Relaxed structures: K3Sb

Hydrostatic pressure was applied to K3Sb. The atoms and the lattice relaxed at each pressure.

K3Sb (P63/mmc), relaxed in vdW-DF2 (SIESTA):
{"group": "P6_3/mmc", "cell": {"a": 6.14, "c": 10.838}, "sites": [["K", "2b", 0, 0, 0.25], ["K", "4f", "1/3", "2/3", 0.5812], ["Sb", "2c", "1/3", "2/3", 0.25]]}

K3Sb (P63/mmc), at 1 GPa, relaxed in r2SCAN (VASP):
{"group": "P6_3/mmc", "cell": {"a": 5.952, "c": 10.511}, "sites": [["K", "2b", 0, 0, 0.25], ["K", "4f", "1/3", "2/3", 0.5839], ["Sb", "2c", "1/3", "2/3", 0.25]]}

K3Sb (P63/mmc), at 1 GPa, relaxed in vdW-DF2 (SIESTA):
{"group": "P6_3/mmc", "cell": {"a": 6.017, "c": 10.599}, "sites": [["K", "2b", 0, 0, 0.25], ["K", "4f", "1/3", "2/3", 0.5824], ["Sb", "2c", "1/3", "2/3", 0.25]]}

K3Sb (P63/mmc), at 2 GPa, relaxed in r2SCAN (VASP):
{"group": "P6_3/mmc", "cell": {"a": 5.857, "c": 10.304}, "sites": [["K", "2b", 0, 0, 0.25], ["K", "4f", "1/3", "2/3", 0.5848], ["Sb", "2c", "1/3", "2/3", 0.25]]}

K3Sb (P63/mmc), at 2 GPa, relaxed in vdW-DF2 (SIESTA):
{"group": "P6_3/mmc", "cell": {"a": 5.924, "c": 10.402}, "sites": [["K", "2b", 0, 0, 0.25], ["K", "4f", "1/3", "2/3", 0.5833], ["Sb", "2c", "1/3", "2/3", 0.25]]}

K3Sb (P63/mmc), at 4 GPa, relaxed in r2SCAN (VASP):
{"group": "P6_3/mmc", "cell": {"a": 5.713, "c": 9.987}, "sites": [["K", "2b", 0, 0, 0.25], ["K", "4f", "1/3", "2/3", 0.5863], ["Sb", "2c", "1/3", "2/3", 0.25]]}

K3Sb (P63/mmc), at 4 GPa, relaxed in vdW-DF2 (SIESTA):
{"group": "P6_3/mmc", "cell": {"a": 5.779, "c": 10.094}, "sites": [["K", "2b", 0, 0, 0.25], ["K", "4f", "1/3", "2/3", 0.5848], ["Sb", "2c", "1/3", "2/3", 0.25]]}
